Relaxed structures: PtIn2

In PtIn2, a fraction x of the In atoms was replaced by Mg. Every composition used one cell of 12 atoms with 8 of these sites, and the atoms and the lattice relaxed.

PtIn2 (Fm-3m), relaxed in MS-PBEl (VASP):
{"group": "Fm-3m", "cell": {"a": 6.393}, "sites": [["In", "8c", 0.25, 0.25, 0.25], ["Pt", "4a", 0, 0, 0]]}

Pt4Mg3In5 (P-43m), relaxed in PBEsol (our DFT code):
{"group": "P-43m", "cell": {"a": 6.317}, "sites": [["In", "1a", 0, 0, 0], ["In", "1b", 0.5, 0.5, 0.5], ["In", "3d", 0, 0, 0.5], ["Mg", "3c", 0, 0.5, 0.5], ["Pt", "4e", 0.2497, 0.2497, 0.7503]]}

Pt4Mg3In5 (P-43m), relaxed in MS-PBEl (VASP):
{"group": "P-43m", "cell": {"a": 6.347}, "sites": [["In", "1a", 0, 0, 0], ["In", "1b", 0.5, 0.5, 0.5], ["In", "3d", 0, 0, 0.5], ["Mg", "3c", 0, 0.5, 0.5], ["Pt", "4e", 0.2493, 0.2493, 0.7507]]}

Pt4Mg3In5 (P-43m), relaxed in HSE06 (our DFT code):
{"group": "P-43m", "cell": {"a": 6.351}, "sites": [["In", "1a", 0, 0, 0], ["In", "1b", 0.5, 0.5, 0.5], ["In", "3d", 0, 0, 0.5], ["Mg", "3c", 0, 0.5, 0.5], ["Pt", "4e", 0.2498, 0.2498, 0.7502]]}

PtMgIn (F-43m), relaxed in r2SCAN+SOC (our DFT code):
{"group": "F-43m", "cell": {"a": 6.312}, "sites": [["In", "4d", 0.25, 0.25, 0.75], ["Mg", "4c", 0.25, 0.25, 0.25], ["Pt", "4a", 0, 0, 0]]}

Pt2Mg3In (Pn-3m), relaxed in PBEsol (our DFT code):
{"group": "Pn-3m", "origin": 2, "cell": {"a": 6.261}, "sites": [["In", "2a", 0.25, 0.25, 0.25], ["Mg", "6d", 0.25, 0.25, 0.75], ["Pt", "4c", 0, 0, 0.5]]}

Pt2Mg3In (Pn-3m), relaxed in MS-PBEl (VASP):
{"group": "Pn-3m", "origin": 2, "cell": {"a": 6.298}, "sites": [["In", "2a", 0.25, 0.25, 0.25], ["Mg", "6d", 0.25, 0.25, 0.75], ["Pt", "4c", 0, 0, 0.5]]}

Pt2Mg3In (Pn-3m), relaxed in HSE06 (our DFT code):
{"group": "Pn-3m", "origin": 2, "cell": {"a": 6.291}, "sites": [["In", "2a", 0.25, 0.25, 0.25], ["Mg", "6d", 0.25, 0.25, 0.75], ["Pt", "4c", 0, 0, 0.5]]}

PtMg2 (Fm-3m), relaxed in r2SCAN (our DFT code):
{"group": "Fm-3m", "cell": {"a": 6.225}, "sites": [["Mg", "8c", 0.25, 0.25, 0.25], ["Pt", "4a", 0, 0, 0]]}

PtMg2 (Fm-3m), relaxed in LDA (VASP):
{"group": "Fm-3m", "cell": {"a": 6.156}, "sites": [["Mg", "8c", 0.25, 0.25, 0.25], ["Pt", "4a", 0, 0, 0]]}

PtMg2 (Fm-3m), relaxed in r2SCAN+SOC (our DFT code):
{"group": "Fm-3m", "cell": {"a": 6.22}, "sites": [["Mg", "8c", 0.25, 0.25, 0.25], ["Pt", "4a", 0, 0, 0]]}

PtMg2 (Fm-3m), relaxed in MS-PBEl (VASP):
{"group": "Fm-3m", "cell": {"a": 6.262}, "sites": [["Mg", "8c", 0.25, 0.25, 0.25], ["Pt", "4a", 0, 0, 0]]}

PtMg2 (Fm-3m), relaxed in HSE06 (our DFT code):
{"group": "Fm-3m", "cell": {"a": 6.244}, "sites": [["Mg", "8c", 0.25, 0.25, 0.25], ["Pt", "4a", 0, 0, 0]]}
